CrRh (P4/mmm)

The starting structure is a calculated one from the Alexandria database (agm002145517).

How was it computed?
The geometry is from r2SCAN (our DFT code, 500 eV cutoff) under symmetry constraints. Single-point runs followed with the hybrid HSE06 (our DFT code). Values from PBEsol (our DFT code) follow a separate relaxation.

Computing times, on virtual CPUs of a shared AMD EPYC server
Method | k-points | One run
r2SCAN (our DFT code) | 13×13×9 | 24 s on 1 CPU
r2SCAN (GPAW) | 13×13×9 | not given
PBEsol (our DFT code) | 13×13×9 | 17 s on 1 CPU
r2SCAN+SOC (VASP) | 13×13×9 | not given
v2-sregTM (VASP) | 13×13×9 | not given
r2SCAN+rVV10 (VASP) | 13×13×9 | not given
HSE06 (our DFT code) | 12×12×9 | 49 s on 2 CPUs
HISS (our DFT code) | 12×12×9 | 51 s on 2 CPUs
PBEsol+DMFT (w2dynamics) | 14×14×10 | not given
One run is the wall time to compute the 2-atom cell from scratch, at fixed geometry with those k-points, plus any analysis of its bands, orbitals and charges, which differs between methods. DMFT's k-points and times are for primitive cells, which can have fewer atoms, and one run covers its bands and all the iterations of its loop.

The properties listed below are for a state with no moment on Cr. HSE06 tends to make a metal's bands too wide and its moments too large, so a GGA is often nearer to measurement. The density of states is a broadened average over interpolated bands, and can be 20% or more from the value at the Fermi level itself. A review of the runs doubts the formation energy from r2SCAN (our DFT code), PBEsol (our DFT code), r2SCAN+SOC (VASP), v2-sregTM (VASP), r2SCAN+rVV10 (VASP), HSE06 (our DFT code) and HISS (our DFT code), as a missing or small moment may come from starting with too little spin, or none.

What does the calculation predict?
Property | Method and value
Formation energy (eV/atom) | r2SCAN gives 0.106, PBEsol gives −0.048
Volume per atom (Å³) | r2SCAN gives 12.60, PBEsol gives 12.43
Bulk modulus (GPa) | PBEsol gives 291
Density of states at E_F (states/eV per atom) | r2SCAN gives 0.77, HSE06 gives 0.48, PBEsol gives 0.88
Shear modulus (GPa) | PBEsol gives 168
Debye temperature from elasticity (K) | PBEsol gives 576

It has no band gap in r2SCAN, and the states at the Fermi level are mainly Cr d and Rh d. It has none in HSE06 or HISS either. The machine-learned potential MACE-MPA-0 disagrees on the bulk modulus, giving 185 GPa. Dynamical mean-field theory (PBEsol+DMFT in w2dynamics; U = 4.5 eV and J = 0.7 eV on Cr d; U = 4.5 eV and J = 0.67 eV on Rh d) describes the paramagnet at 600 K. Such results depend on U and J. The paramagnet is a Fermi liquid. It has a mass enhancement of 1.7 and unscreened d moments of up to 0.8 μB.

What is known of its stability?
At 0 K, PBEsol finds no imaginary vibration at the zone centre, though the machine-learned potential MACE-MPA-0 finds it unstable, with imaginary vibration in a supercell of 64 atoms (down to 61i cm⁻¹). In r2SCAN it is unstable against its elements.

Where are the atoms?
data_CrRh
_symmetry_space_group_name_H-M 'P4/mmm'
_symmetry_Int_Tables_number 123
_cell_length_a 2.626
_cell_length_b 2.626
_cell_length_c 3.655
_cell_angle_alpha 90
_cell_angle_beta 90
_cell_angle_gamma 90
loop_
_atom_site_label
_atom_site_fract_x
_atom_site_fract_y
_atom_site_fract_z
Cr1 0 0 0
Rh1 0.5 0.5 0.5